Monoclinic PbSn2Te2Se from first principles

PbSn2Te2Se was built from PbSn2Te3 (Immm) by replacing 33.3% of the Te by Se in an ordered pattern.

Our DFT code relaxed the cell in r2SCAN, with our DFT code's soft PAW datasets, plane waves to 500 eV, Gaussian smearing of 0.02 eV. That geometry also served for the hybrid HSE06 (VASP) and the hybrid PBE0+SOC (our DFT code). A copy was also relaxed with PBEsol (our DFT code).

Computing times, on virtual CPUs of a shared AMD EPYC server
Method | k-points | One run
r2SCAN (our DFT code) | 4×4×4 | 2.3 min on 1 CPU
r2SCAN (VASP) | 4×4×4 | not given
PBEsol (our DFT code) | 4×4×4 | 79 s on 1 CPU
r2SCAN+rVV10 (VASP) | 4×4×4 | not given
MS-PBEl (VASP) | 4×4×4 | not given
PBE0+SOC (our DFT code) | 2×2×2 | 3.1 min on 4 CPUs
HSE06 (VASP) | 2×2×2 | not given
One run is the wall time to compute the 12-atom cell from scratch, at fixed geometry with those k-points, plus any analysis of its bands, orbitals and charges, which differs between methods.

PBE0 is a global hybrid on PBE. PBE0 typically makes a semiconductor's gap 0.5 eV too wide.

Property | Method and value
Band gap (eV) | r2SCAN gives 0.31, HSE06 gives 0.47, PBEsol gives 0.00, PBE0+SOC gives 0.92
Formation energy (eV/atom) | r2SCAN gives −0.385, PBEsol gives −0.357
Volume per atom (Å³) | r2SCAN gives 32.08, PBEsol gives 30.18
Harmonic-mean electron mass (m_e) | r2SCAN gives 0.139

In r2SCAN the gap is direct in this ordered cell; the valence edge is mainly Te p and Sn s; the conduction edge is mainly Sn p and Pb p.

The polar vibrations of monochalcogenides of Ge, Sn or Pb are sensitive to the pseudopotential, the basis and, with a narrow gap or none, the k-mesh. Under one functional, two programs can differ on them by tens of cm⁻¹, and even on whether the cell is stable, so a difference between methods needn't come from the functional. At 0 K, PBEsol finds a vibration that is very soft or unstable. Its r2SCAN energy of mixing from PbSn2Te3 and PbSn2Se3 in the Immm structure is +8 meV/atom.

Monoclinic, C2 (No. 5), with a = 7.693 Å, b = 13.762 Å, c = 7.729 Å, β = 109.8°
Sn 4c (0.239, 0.0791, 0.759), 4c (0.242, 0.4065, 0.737)
Se 2b (0, 0.2704, 1/2), 2a (0, 0.0871, 0)
Te 2a (0, 0.7571, 0), 2b (0, 0.9231, 1/2), 2a (0, 0.4332, 0), 2b (0, 0.5862, 1/2)
Pb 4c (0.233, 0.2359, 0.246)

Sn has 2 Se at 2.83 to 3.44 and 4 Te at 3.00 to 3.31 Å.